Crystal record: Mn2Hg5Ga (Pbam)

Mn2Hg5Ga was derived from Mn2Zn5Ga (Pbam) by replacing Zn by Ag, then replacing Ag by Hg.

Method
PBEsol: plane-wave DFT (our DFT code), gave the structure
HSE06: hybrid DFT (our DFT code), relaxed for itself
PET-OMat-S: machine-learned potential, relaxed for itself

Computing times, on virtual CPUs of a shared AMD EPYC server
Method | k-points | One run
PBEsol (our DFT code) | 5×3×8 | 2.5 min on 2 CPUs
r2SCAN (our DFT code) | 5×3×8 | 1.8 min on 4 CPUs
MS0 (VASP) | 5×3×8 | not given
HSE06 (our DFT code) | 5×3×8 | 3.5 min on 16 CPUs
PET-OMat-S | n/a | under 1 s on 1 CPU
PBEsol+DMFT (w2dynamics) | 8×6×4 | not given
One run is the wall time to compute the 16-atom cell from scratch, at fixed geometry with those k-points, plus any analysis of its bands, orbitals and charges, which differs between methods. DMFT's k-points and times are for primitive cells, which can have fewer atoms, and one run covers its bands and all the iterations of its loop.

An atom moved by 1.2 Å as the cell relaxed, so its bonds may not be those that it was built with. The formation energy's elemental references include antiferromagnetic fcc Mn. HSE06 tends to make a metal's bands too wide and its moments too large, so a GGA is often nearer to measurement. The density of states is a broadened average over interpolated bands, and can be 20% or more from the value at the Fermi level itself. Bulk Mn2Hg5Ga was computed with one antiparallel order, which can lower its symmetry. At its relaxed geometry under PBEsol, the parallel order ends about 25 meV per magnetic atom lower, so the moment, gap and stability given are not the ground state's.

Structure
Orthorhombic, Pbam (No. 55), with a = 5.529 Å, b = 13.182 Å, c = 4.300 Å
Mn 4g (0.208, 0.4406, 0)
Hg 2b (0, 0, 1/2), 4g (0.210, 0.1499, 0), 4h (0.168, 0.2974, 1/2)
Ga 2d (0, 1/2, 1/2)

Properties
Property | Method and value
Formation energy (eV/atom) | PBEsol gives 0.188, HSE06 gives 0.039, PET-OMat-S gives 0.191
Volume per atom (Å³) | PBEsol gives 19.59, HSE06 gives 22.13, PET-OMat-S gives 21.77
Bulk modulus (GPa) | PBEsol gives 61, PET-OMat-S gives 35
Density of states within 0.4 eV of E_F (states/eV per atom) | PBEsol gives 0.58, HSE06 gives 0.36
Shear modulus (GPa) | PBEsol gives 14, PET-OMat-S gives 11

It has no band gap in PBEsol. It has none in HSE06 either. Dynamical mean-field theory (PBEsol+DMFT in w2dynamics; U = 6 eV and J = 0.76 eV on Mn d) describes the paramagnet at 600 K. Such results depend on U and J. The paramagnet is a bad metal, in which d electrons of Mn scatter too strongly to form quasiparticles, so it has no mass enhancement. It has unscreened d moments of up to 3.4 μB.

Stability
At 0 K, PBEsol finds a vibration that is very soft or unstable. In PBEsol it is unstable against its elements.